Relaxed structures: GaSb

In GaSb, one Ga atom in 18 was replaced by Mg, Si or Ge. All runs used one cell of 36 atoms, in which the atoms and the lattice relaxed.

Mg substituting for Ga in GaSb (P3m1), 1 in 18, relaxed in r2SCAN (VASP):
{"group": "R3m", "cell": {"a": 13.001, "c": 21.444}, "sites": [["Ga", "3a", 0, 0, 0.6113], ["Ga", "3a", 0, 0, 0.9448], ["Ga", "9b", 0.1079, 0.554, 0.7769], ["Ga", "9b", 0.1104, 0.5552, 0.4446], ["Ga", "9b", 0.1104, 0.2209, 0.4466], ["Ga", "18c", 0.0018, 0.3338, 0.2773], ["Mg", "3a", 0, 0, 0.2781], ["Sb", "3a", 0, 0, 0.0696], ["Sb", "3a", 0, 0, 0.4063], ["Sb", "3a", 0, 0, 0.7362], ["Sb", "9b", 0.1049, 0.5525, 0.9], ["Sb", "9b", 0.1099, 0.555, 0.2371], ["Sb", "9b", 0.1103, 0.5551, 0.5694], ["Sb", "18c", 0.0004, 0.335, 0.0684]]}

Mg substituting for Ga in GaSb (P3m1), 1 in 18, relaxed in PBEsol (VASP):
{"group": "R3m", "cell": {"a": 12.955, "c": 21.343}, "sites": [["Ga", "3a", 0, 0, 0.278], ["Ga", "3a", 0, 0, 0.6115], ["Ga", "9b", 0.1079, 0.5539, 0.4433], ["Ga", "9b", 0.1104, 0.5552, 0.1112], ["Ga", "9b", 0.1105, 0.221, 0.1134], ["Ga", "18c", 0.0018, 0.3338, 0.9439], ["Mg", "3a", 0, 0, 0.9447], ["Sb", "3a", 0, 0, 0.0731], ["Sb", "3a", 0, 0, 0.4029], ["Sb", "3a", 0, 0, 0.7363], ["Sb", "9b", 0.1048, 0.5524, 0.5665], ["Sb", "9b", 0.1099, 0.555, 0.9039], ["Sb", "9b", 0.1103, 0.5551, 0.2362], ["Sb", "18c", 0.0004, 0.3352, 0.7351]]}

Si substituting for Ga in GaSb (P3m1), 1 in 18, relaxed in r2SCAN (VASP):
{"group": "R3m", "cell": {"a": 13.038, "c": 21.307}, "sites": [["Ga", "3a", 0, 0, 0.6106], ["Ga", "3a", 0, 0, 0.9444], ["Ga", "9b", 0.1097, 0.5549, 0.1096], ["Ga", "9b", 0.1106, 0.2212, 0.1115], ["Ga", "9b", 0.1108, 0.2216, 0.7774], ["Ga", "18c", 0.0018, 0.335, 0.6113], ["Sb", "3a", 0, 0, 0.0697], ["Sb", "3a", 0, 0, 0.4004], ["Sb", "3a", 0, 0, 0.7356], ["Sb", "9b", 0.1106, 0.2213, 0.5685], ["Sb", "9b", 0.1108, 0.2216, 0.9025], ["Sb", "9b", 0.1109, 0.2217, 0.2376], ["Sb", "18c", 0.0011, 0.334, 0.7364], ["Si", "3a", 0, 0, 0.276]]}

Si substituting for Ga in GaSb (P3m1), 1 in 18, relaxed in PBEsol (VASP):
{"group": "R3m", "cell": {"a": 12.998, "c": 21.194}, "sites": [["Ga", "3a", 0, 0, 0.2773], ["Ga", "3a", 0, 0, 0.611], ["Ga", "9b", 0.1098, 0.5549, 0.7761], ["Ga", "9b", 0.1107, 0.2213, 0.7782], ["Ga", "9b", 0.1108, 0.2216, 0.444], ["Ga", "18c", 0.0019, 0.3351, 0.2779], ["Sb", "3a", 0, 0, 0.0671], ["Sb", "3a", 0, 0, 0.4024], ["Sb", "3a", 0, 0, 0.7366], ["Sb", "9b", 0.1106, 0.2212, 0.2353], ["Sb", "9b", 0.1107, 0.2215, 0.5692], ["Sb", "9b", 0.1111, 0.5555, 0.571], ["Sb", "18c", 0.0011, 0.3339, 0.4031], ["Si", "3a", 0, 0, 0.9424]]}

Ge substituting for Ga in GaSb (P3m1), 1 in 18, relaxed in r2SCAN (VASP):
{"group": "R3m", "cell": {"a": 13.05, "c": 21.35}, "sites": [["Ga", "3a", 0, 0, 0.2776], ["Ga", "3a", 0, 0, 0.6112], ["Ga", "9b", 0.1094, 0.5547, 0.7771], ["Ga", "9b", 0.1109, 0.2217, 0.444], ["Ga", "9b", 0.1111, 0.2221, 0.7774], ["Ga", "18c", 0.0021, 0.335, 0.278], ["Ge", "3a", 0, 0, 0.9428], ["Sb", "3a", 0, 0, 0.0698], ["Sb", "3a", 0, 0, 0.4025], ["Sb", "3a", 0, 0, 0.7366], ["Sb", "9b", 0.1064, 0.5532, 0.5695], ["Sb", "9b", 0.1108, 0.2216, 0.5691], ["Sb", "9b", 0.1108, 0.2217, 0.2358], ["Sb", "18c", 0.0007, 0.3335, 0.4028]]}

Ge substituting for Ga in GaSb (P3m1), 1 in 18, relaxed in PBEsol (VASP):
{"group": "R3m", "cell": {"a": 13.008, "c": 21.233}, "sites": [["Ga", "3a", 0, 0, 0.2776], ["Ga", "3a", 0, 0, 0.6111], ["Ga", "9b", 0.1095, 0.5547, 0.7769], ["Ga", "9b", 0.1109, 0.2217, 0.444], ["Ga", "9b", 0.1111, 0.2221, 0.7775], ["Ga", "18c", 0.0022, 0.335, 0.2779], ["Ge", "3a", 0, 0, 0.9426], ["Sb", "3a", 0, 0, 0.0699], ["Sb", "3a", 0, 0, 0.4025], ["Sb", "3a", 0, 0, 0.7367], ["Sb", "9b", 0.1062, 0.5531, 0.5697], ["Sb", "9b", 0.1107, 0.2215, 0.2358], ["Sb", "9b", 0.1108, 0.2216, 0.5692], ["Sb", "18c", 0.0007, 0.3335, 0.4029]]}
